V4W3Mn (P4/mmm)

The starting structure is a calculated one from the Alexandria database (agm005996266).

The geometry is from r2SCAN (our DFT code, 500 eV cutoff) under symmetry constraints. Single-point runs followed with the hybrid HSE06 (our DFT code). Values from PBEsol (our DFT code) and the machine-learned potential PET-OMat-S follow a separate relaxation.

Computing times, on virtual CPUs of a shared Intel Xeon server
Method | k-points | One run
r2SCAN (our DFT code) | 13×13×4 | 86 s on 1 CPU
r2SCAN (VASP) | 13×13×4 | not given
PBEsol (our DFT code) | 13×13×4 | 64 s on 1 CPU
SCAN+rVV10 (VASP) | 13×13×4 | not given
r2SCAN+rVV10 (our DFT code) | 13×13×4 | 71 s on 1 CPU
HSE06 (our DFT code) | 12×12×4 | 67 s on 8 CPUs
PET-OMat-S | n/a | under 1 s on 1 CPU
One run is the wall time to compute the 8-atom cell from scratch, at fixed geometry with those k-points, plus any analysis of its bands, orbitals and charges, which differs between methods.

The properties listed below are for a state with no moment on Mn. The formation energy's elemental references include antiferromagnetic fcc Mn. HSE06 tends to make a metal's bands too wide and its moments too large, so a GGA is often nearer to measurement. The density of states is a broadened average over interpolated bands, and can be 20% or more from the value at the Fermi level itself.

Property | r2SCAN | HSE06 | PBEsol | PET-OMat-S
Formation energy (eV/atom) | −0.068 | n/a | −0.114 | −0.097
Volume per atom (Å³) | 13.78 | n/a | 13.55 | 14.03
Bulk modulus (GPa) | n/a | n/a | 262 | 232
Density of states at E_F (states/eV per atom) | 0.59 | 0.49 | 0.58 | n/a
Shear modulus (GPa) | n/a | n/a | 92 | 72
Debye temperature from elasticity (K) | n/a | n/a | 381 | 340
Highest phonon at Γ (cm⁻¹) | n/a | n/a | 349 | 336

It has no band gap in r2SCAN, and the states at the Fermi level are mainly V d and W d. It has none in HSE06 either.

At 0 K, PBEsol finds no imaginary vibration at the zone centre.

The crystal is tetragonal (P4/mmm). Its primitive cell in POSCAR format:
V4W3Mn
1.0
3.0178 0 0
0 3.0178 0
0 0 12.1061
V Mn W
4 1 3
Direct
0 0 0.1287
0 0 0.8713
0 0 0.3849
0 0 0.6151
0.5 0.5 0.5
0.5 0.5 0
0.5 0.5 0.2559
0.5 0.5 0.7441